Relaxed structures: TaSe2

The amount of Al in strained TaSe2 was varied, by putting it in place of one Ta atom in cells of 27 and 12 atoms. In each cell the atoms and the lattice normal to the strained plane relaxed.

TaSe2 (P-3m1), under -3% of biaxial strain in the (0001) plane, relaxed in PBE+D3(BJ) (VASP):
{"group": "P-3m1", "cell": {"a": 3.337, "c": 6.249}, "sites": [["Se", "2d", "1/3", "2/3", 0.2746], ["Ta", "1a", 0, 0, 0]]}

TaSe2 (P-3m1), under -3% of biaxial strain in the (0001) plane, relaxed in LDA (SIESTA):
{"group": "P-3m1", "cell": {"a": 3.337, "c": 6.155}, "sites": [["Se", "2d", "1/3", "2/3", 0.2764], ["Ta", "1a", 0, 0, 0]]}

Al substituting for Ta in TaSe2 (P-3m1), under -3% of biaxial strain in the (0001) plane, 11.1% Al, relaxed in PBE+D3(BJ) (VASP):
{"group": "R-3m", "cell": {"a": 10.011, "c": 18.667}, "sites": [["Al", "3a", 0, 0, 0], ["Se", "18h", 0.1101, 0.2203, 0.9138], ["Se", "18h", 0.1105, 0.221, 0.5756], ["Se", "18h", 0.1106, 0.2211, 0.2381], ["Ta", "6c", 0, 0, 0.3312], ["Ta", "18f", 0, 0.3424, 0]]}

Al substituting for Ta in TaSe2 (P-3m1), under -3% of biaxial strain in the (0001) plane, 11.1% Al, relaxed in LDA (SIESTA):
{"group": "R-3m", "cell": {"a": 10.011, "c": 18.38}, "sites": [["Al", "3a", 0, 0, 0], ["Se", "18h", 0.11, 0.22, 0.2361], ["Se", "18h", 0.1105, 0.221, 0.5752], ["Se", "18h", 0.111, 0.5555, 0.5811], ["Ta", "6c", 0, 0, 0.3305], ["Ta", "18f", 0, 0.346, 0]]}

Al substituting for Ta in TaSe2 (P-3m1), under -3% of biaxial strain in the (0001) plane, 25% Al, relaxed in PBE+D3(BJ) (VASP):
{"group": "P-3m1", "cell": {"a": 6.674, "c": 6.27}, "sites": [["Al", "1a", 0, 0, 0], ["Se", "2d", "1/3", "2/3", 0.7256], ["Se", "6i", 0.1631, 0.3263, 0.2649], ["Ta", "3e", 0, 0.5, 0]]}

Al substituting for Ta in TaSe2 (P-3m1), under -3% of biaxial strain in the (0001) plane, 25% Al, relaxed in LDA (SIESTA):
{"group": "P-3m1", "cell": {"a": 6.674, "c": 6.183}, "sites": [["Al", "1a", 0, 0, 0], ["Se", "2d", "1/3", "2/3", 0.7236], ["Se", "6i", 0.1636, 0.3271, 0.266], ["Ta", "3e", 0, 0.5, 0]]}
